Relaxed structures: AuC6F5

In AuC6F5, every C atom was replaced by Si or Ge. Each began in the structure of AuC6F5, and the atoms and the lattice relaxed within its symmetry.

AuC6F5 (Cmcm), relaxed in LDA (GPAW):
{"group": "Cmcm", "cell": {"a": 9.927, "b": 11.118, "c": 5.358}, "sites": [["Au", "4a", 0, 0, 0], ["C", "4c", 0, 0.1483, 0.75], ["C", "4c", 0, 0.4014, 0.75], ["C", "8g", 0.1195, 0.2154, 0.75], ["C", "8g", 0.121, 0.3394, 0.75], ["F", "4c", 0, 0.4797, 0.25], ["F", "8g", 0.2358, 0.4002, 0.75], ["F", "8g", 0.2386, 0.1603, 0.75]]}

AuSi6F5 (Cmcm), unstable to distortion according to a learned potential, relaxed in rev-vdW-DF2 (VASP):
{"group": "Cmcm", "cell": {"a": 11.957, "b": 15.433, "c": 5.781}, "sites": [["Au", "4a", 0, 0, 0], ["F", "4c", 0, 0.4882, 0.25], ["F", "8g", 0.2254, 0.0945, 0.25], ["F", "8g", 0.2295, 0.3631, 0.25], ["Si", "4c", 0, 0.1236, 0.75], ["Si", "4c", 0, 0.406, 0.75], ["Si", "8g", 0.1601, 0.1996, 0.75], ["Si", "8g", 0.1667, 0.3418, 0.75]]}

AuSi6F5 (Cmcm), unstable to distortion according to a learned potential, relaxed in LDA (GPAW) (doubtful: it relaxed to a cell whose proportions differ from the given one's by over 8%):
{"group": "Cmcm", "cell": {"a": 10.942, "b": 15.552, "c": 5.434}, "sites": [["Au", "4a", 0, 0, 0], ["F", "4c", 0, 0.4804, 0.25], ["F", "8g", 0.2069, 0.3624, 0.25], ["F", "8g", 0.2087, 0.0924, 0.25], ["Si", "4c", 0, 0.1269, 0.75], ["Si", "4c", 0, 0.4148, 0.75], ["Si", "8g", 0.1741, 0.3446, 0.75], ["Si", "8g", 0.1757, 0.2036, 0.75]]}
